NbHfS2Te2 (Pmn21)

NbHfS2Te2 was modelled from WReS2Te2 (Pmn21; itself made from WTe2 by substitution) by replacing W by Nb, then replacing Re by Hf.

r2SCAN+D3(BJ): meta-GGA DFT (VASP), gave the structure
rev-vdW-DF2: plane-wave DFT (VASP), relaxed for itself

Computing times, on virtual CPUs of a shared Intel Xeon server
Method | k-points | One run
r2SCAN+D3(BJ) (VASP) | 10×6×3 | not given
r2SCAN+D3(BJ) (GPAW) | 10×6×3 | 4.7 min on 8 CPUs
rev-vdW-DF2 (VASP) | 10×6×3 | not given
MS2 (GPAW) | 10×6×3 | 4.5 min on 8 CPUs
One run is the wall time to compute the 12-atom cell from scratch, at fixed geometry with those k-points, plus any analysis of its bands, orbitals and charges, which differs between methods.

The formation energy's elemental references include the S8 molecule. The density of states is a broadened average over interpolated bands, and can be 20% or more from the value at the Fermi level itself.

data_NbHfS2Te2
_symmetry_space_group_name_H-M 'Pmn21'
_symmetry_Int_Tables_number 31
_cell_length_a 3.631
_cell_length_b 6.305
_cell_length_c 12.992
_cell_angle_alpha 90
_cell_angle_beta 90
_cell_angle_gamma 90
loop_
_atom_site_label
_atom_site_fract_x
_atom_site_fract_y
_atom_site_fract_z
S1 0 0.257 0.387
S2 0 0.2571 0.8902
Te1 0 0.9171 0.6409
Te2 0 0.584 0.1409
Nb1 0 0.5859 0.4978
Hf1 0 0.9167 0.9886

At 0 K, local-orbital LDA in the program SIESTA finds no imaginary vibration at the zone centre.

Formation energy (eV/atom): r2SCAN+D3(BJ) gives −1.095, rev-vdW-DF2 gives −0.990
Volume per atom (Å³): r2SCAN+D3(BJ) gives 24.78, rev-vdW-DF2 gives 24.50
Density of states within 0.4 eV of E_F (states/eV per atom): r2SCAN+D3(BJ) gives 0.51, rev-vdW-DF2 gives 0.54

It has no band gap in r2SCAN+D3(BJ).